Computed properties of K3NaI4 (Pm-3m)

This crystal was derived from NaI (Fm-3m) by replacing 75% of the Na by K in an ordered pattern.

Method
We optimised the atoms and lattice with plane-wave PBEsol in Quantum ESPRESSO, keeping the symmetry. We then ran r2SCAN (VASP) on the result. For comparison we relaxed it with the machine-learned potential PET-OMAD-S.

Computing times, on virtual CPUs of a shared server
Method | k-points | One run
PBEsol (Quantum ESPRESSO) | 4×4×4 | 3.3 min on 2 CPUs
r2SCAN (VASP) | 4×4×4 | not given
PET-OMAD-S | n/a | under 1 s on 1 CPU
One run is the wall time to compute the 8-atom cell from scratch, at fixed geometry with those k-points, plus any analysis of its bands, orbitals and charges, which differs between methods.

Spin-orbit coupling is left out of the properties listed below, though the crystal holds I. The formation energy's elemental references include the I2 molecule.

Structure
data_K3NaI4
_symmetry_space_group_name_H-M 'Pm-3m'
_symmetry_Int_Tables_number 221
_cell_length_a 6.866
_cell_length_b 6.866
_cell_length_c 6.866
_cell_angle_alpha 90
_cell_angle_beta 90
_cell_angle_gamma 90
loop_
_atom_site_label
_atom_site_fract_x
_atom_site_fract_y
_atom_site_fract_z
K1 0 0 0.5
Na1 0.5 0.5 0.5
I1 0 0.5 0.5
I2 0 0 0

Properties
Property | PBEsol | PET-OMAD-S | r2SCAN
Band gap (eV) | 3.51 | n/a | 4.32
Formation energy (eV/atom) | −1.557 | −1.514 | n/a
Volume per atom (Å³) | 40.46 | 40.69 | n/a
Bulk modulus (GPa) | 13 | 13 | n/a
Harmonic-mean electron mass (m_e) | 0.327 | n/a | 0.345
Harmonic-mean hole mass (m_e) | 0.91 | n/a | 0.97

In PBEsol the gap is direct in this ordered cell; the valence edge is mainly I p.

Stability
At 0 K, PBEsol finds no imaginary vibration at the zone centre, though PBEsol in the program VASP finds a vibration that is very soft or unstable. Its PBEsol energy of mixing from NaI and KI in the Fm-3m structure is +20 meV/atom.